InAlSe3 (Cm)

This crystal was modelled from InAlS3 (Cm; itself made from In2Se3 by substitution) by replacing S by Se.

PBE+D3(BJ): plane-wave DFT (VASP), gave the structure

Computing times, on virtual CPUs of a shared server
Method | k-points | One run
PBE+D3(BJ) (VASP) | 11×11×4 | 4.5 min on 1 CPU
One run is the wall time to compute the 5-atom cell from scratch, at fixed geometry with those k-points, plus any analysis of its bands, orbitals and charges, which differs between methods.

The crystal is monoclinic (Cm). Its primitive cell in extended XYZ format, in Å:
5
Lattice="3.3161 -1.9179 -0.0008 3.3161 1.9179 -0.0008 -0.0295 0 9.4099" pbc="T T T"
Al 2.143 0 1.889
Se 0.384 0 0.134
Se 4.356 0 3.045
Se 2.074 0 6.166
In 4.248 0 7.582

Al has 6 Se at 2.48 to 3.03 Å; In has 5 Se at 2.59 to 2.80 Å.

Band gap (eV): PBE+D3(BJ) gives 0.47
Formation energy (eV/atom): PBE+D3(BJ) gives −0.616
Volume per atom (Å³): PBE+D3(BJ) gives 23.94
Harmonic-mean electron mass (m_e): PBE+D3(BJ) gives 0.368
Highest TO phonon at Γ (cm⁻¹): PBE+D3(BJ) gives 362

In PBE+D3(BJ) the gap is indirect; the valence edge is mainly Se p; the conduction edge is mainly Se p and In s.

At 0 K, PBE+D3(BJ) finds it unstable against strain.